Relaxed structures: GaS

Sheets with different numbers of (0001) layers were taken from layered GaS, stacked as in the bulk. Each sheet stands free in vacuum, and its atoms and in-plane lattice relaxed.

A sheet of GaS (P63/mmc), 1 layer, relaxed in r2SCAN+D3(BJ) (our DFT code):
4
Lattice="3.5777 0 0 -1.7889 3.0984 0 0 0 17.6238" pbc="T T F"
S 1.789 1.033 6.521
Ga 0 2.066 7.593
Ga 0 2.066 10.031
S 1.789 1.033 11.103

A sheet of GaS (P63/mmc), 2 layers, relaxed in r2SCAN+D3(BJ) (our DFT code):
8
Lattice="3.5778 0 0 -1.7889 3.0985 0 0 0 25.3465" pbc="T T F"
S 1.789 1.033 6.495
Ga 0 2.066 7.566
Ga 0 2.066 10.003
S 1.789 1.033 11.071
S 0 2.066 14.275
Ga 1.789 1.033 15.344
Ga 1.789 1.033 17.78
S 0 2.066 18.852

A sheet of GaS (P63/mmc), 4 layers, relaxed in r2SCAN+D3(BJ) (our DFT code):
16
Lattice="3.578 0 0 -1.789 3.0986 0 0 0 40.7921" pbc="T T F"
S 1.789 1.033 6.43
Ga 0 2.066 7.502
Ga 0 2.066 9.938
S 1.789 1.033 11.007
S 0 2.066 14.219
Ga 1.789 1.033 15.288
Ga 1.789 1.033 17.723
S 0 2.066 18.792
S 1.789 1.033 22
Ga 0 2.066 23.069
Ga 0 2.066 25.504
S 1.789 1.033 26.573
S 0 2.066 29.785
Ga 1.789 1.033 30.854
Ga 1.789 1.033 33.29
S 0 2.066 34.362

A sheet of GaS (P63/mmc), 4 layers, relaxed in LDA (CP2K):
16
Lattice="3.5399 0 0 -1.77 3.0656 0 0 0 40.7921" pbc="T T F"
S 1.77 1.022 6.708
Ga 0 2.044 7.791
Ga 0 2.044 10.202
S 1.77 1.022 11.285
S 0 2.044 14.296
Ga 1.77 1.022 15.38
Ga 1.77 1.022 17.792
S 0 2.044 18.876
S 1.77 1.022 21.916
Ga 0 2.044 23.001
Ga 0 2.044 25.413
S 1.77 1.022 26.496
S 0 2.044 29.507
Ga 1.77 1.022 30.59
Ga 1.77 1.022 33.001
S 0 2.044 34.085
